Relaxed structures: Sn2Ge5Si5

In Sn2Ge5Si5, every Sn atom was replaced by C or Pb. Each began in the structure of Sn2Ge5Si5, and the atoms and the lattice relaxed within its symmetry.

Sn2Ge5Si5 (P3m1), relaxed in r2SCAN:
{"group": "P3m1", "cell": {"a": 4.05, "c": 19.861}, "sites": [["Ge", "1a", 0, 0, 0.1351], ["Ge", "1a", 0, 0, 0.6139], ["Ge", "1b", "1/3", "2/3", 0.2942], ["Ge", "1c", "2/3", "1/3", 0.0941], ["Ge", "1c", "2/3", "1/3", 0.573], ["Si", "1a", 0, 0, 0.2559], ["Si", "1a", 0, 0, 0.7345], ["Si", "1b", "1/3", "2/3", 0.4158], ["Si", "1c", "2/3", "1/3", 0.4517], ["Si", "1c", "2/3", "1/3", 0.9736], ["Sn", "1b", "1/3", "2/3", 0.783], ["Sn", "1b", "1/3", "2/3", 0.925]]}

Sn2Ge5Si5 (P3m1), relaxed in PBEsol:
{"group": "P3m1", "cell": {"a": 4.044, "c": 19.817}, "sites": [["Ge", "1a", 0, 0, 0.1353], ["Ge", "1a", 0, 0, 0.6136], ["Ge", "1b", "1/3", "2/3", 0.2943], ["Ge", "1c", "2/3", "1/3", 0.0944], ["Ge", "1c", "2/3", "1/3", 0.5728], ["Si", "1a", 0, 0, 0.2563], ["Si", "1a", 0, 0, 0.7343], ["Si", "1b", "1/3", "2/3", 0.416], ["Si", "1c", "2/3", "1/3", 0.4513], ["Si", "1c", "2/3", "1/3", 0.9737], ["Sn", "1b", "1/3", "2/3", 0.7832], ["Sn", "1b", "1/3", "2/3", 0.9248]]}

C2Ge5Si5 (P3m1), relaxed in r2SCAN:
{"group": "P3m1", "cell": {"a": 3.683, "c": 18.44}, "sites": [["C", "1b", "1/3", "2/3", 0.8113], ["C", "1b", "1/3", "2/3", 0.8966], ["Ge", "1a", 0, 0, 0.1127], ["Ge", "1a", 0, 0, 0.6493], ["Ge", "1b", "1/3", "2/3", 0.2906], ["Ge", "1c", "2/3", "1/3", 0.0586], ["Ge", "1c", "2/3", "1/3", 0.5954], ["Si", "1a", 0, 0, 0.2412], ["Si", "1a", 0, 0, 0.7783], ["Si", "1b", "1/3", "2/3", 0.4201], ["Si", "1c", "2/3", "1/3", 0.4664], ["Si", "1c", "2/3", "1/3", 0.9295]]}

C2Ge5Si5 (P3m1), relaxed in PBEsol:
{"group": "P3m1", "cell": {"a": 3.655, "c": 18.499}, "sites": [["C", "1b", "1/3", "2/3", 0.8116], ["C", "1b", "1/3", "2/3", 0.8964], ["Ge", "1a", 0, 0, 0.1125], ["Ge", "1a", 0, 0, 0.6521], ["Ge", "1b", "1/3", "2/3", 0.2909], ["Ge", "1c", "2/3", "1/3", 0.0559], ["Ge", "1c", "2/3", "1/3", 0.5954], ["Si", "1a", 0, 0, 0.2404], ["Si", "1a", 0, 0, 0.7811], ["Si", "1b", "1/3", "2/3", 0.4198], ["Si", "1c", "2/3", "1/3", 0.467], ["Si", "1c", "2/3", "1/3", 0.927]]}

Pb2Ge5Si5 (P3m1), relaxed in r2SCAN:
{"group": "P3m1", "cell": {"a": 4.088, "c": 20.104}, "sites": [["Ge", "1a", 0, 0, 0.1382], ["Ge", "1a", 0, 0, 0.6097], ["Ge", "1b", "1/3", "2/3", 0.2949], ["Ge", "1c", "2/3", "1/3", 0.0984], ["Ge", "1c", "2/3", "1/3", 0.5699], ["Pb", "1b", "1/3", "2/3", 0.7808], ["Pb", "1b", "1/3", "2/3", 0.9273], ["Si", "1a", 0, 0, 0.2578], ["Si", "1a", 0, 0, 0.7286], ["Si", "1b", "1/3", "2/3", 0.4151], ["Si", "1c", "2/3", "1/3", 0.4499], ["Si", "1c", "2/3", "1/3", 0.9794]]}
